Li4SiCS6 (C2)

The starting structure is that of Li2CO3 (C2/c), with O replaced by S and half of the C replaced by Si in one ordered arrangement.

How was it computed?
GPAW relaxed the cell in PBEsol, with GPAW's PBE PAW data sets, plane waves to 550 eV, Gaussian smearing of 0.02 eV. That geometry also served for the hybrid PBE0@PBE (GPAW) and r2SCAN+D4 (VASP). A copy was also relaxed with the machine-learned potential PET-OMat-S+D3(BJ).

Computing times, on virtual CPUs of a shared server
Method | k-points | One run
PBEsol (GPAW) | 5×5×5 | 2.7 min on 2 CPUs
r2SCAN+D4 (VASP) | 5×5×5 | not given
PBE0@PBE (GPAW) | 3×3×3 | 1.8 min on 2 CPUs
PET-OMat-S+D3(BJ) | n/a | under 1 s on 1 CPU
One run is the wall time to compute the 12-atom cell from scratch, at fixed geometry with those k-points, plus any analysis of its bands, orbitals and charges, which differs between methods.

The formation energy's elemental references include diamond-cubic C and the S8 molecule.

Where are the atoms?
Monoclinic, C2 (No. 5), with a = 11.805 Å, b = 6.573 Å, c = 7.087 Å, β = 126.0°
Li 4c (0.1585, 0.432, 0.471), 4c (0.1986, 0.567, 0.063)
C 2b (0, 0.919, 1/2)
Si 2a (0, 0.071, 0)
S 2a (0, 0.390, 0), 2b (0, 0.663, 1/2), 4c (0.1798, 0.927, 0.084), 4c (0.1187, 0.053, 0.480)

Si has 3 S at 2.07 to 2.10 Å; C has 3 S at 1.68 to 1.73 Å.

What is known of its stability?
At 0 K, PET-OMat-S+D3(BJ) finds it unstable, with imaginary vibration at the zone centre (down to 180i cm⁻¹).

What does the calculation predict?
Property | Method and value
Band gap (eV) | PBEsol gives 1.05, PBE0@PBE gives 2.72, r2SCAN+D4 gives 1.33
Formation energy (eV/atom) | PBEsol gives −0.715, PET-OMat-S+D3(BJ) gives −0.815
Volume per atom (Å³) | PBEsol gives 18.55, PET-OMat-S+D3(BJ) gives 17.93
Harmonic-mean hole mass (m_e) | PBEsol gives 0.96

In PBEsol the gap is indirect; the valence edge is mainly S p; the conduction edge is mainly S p and C p.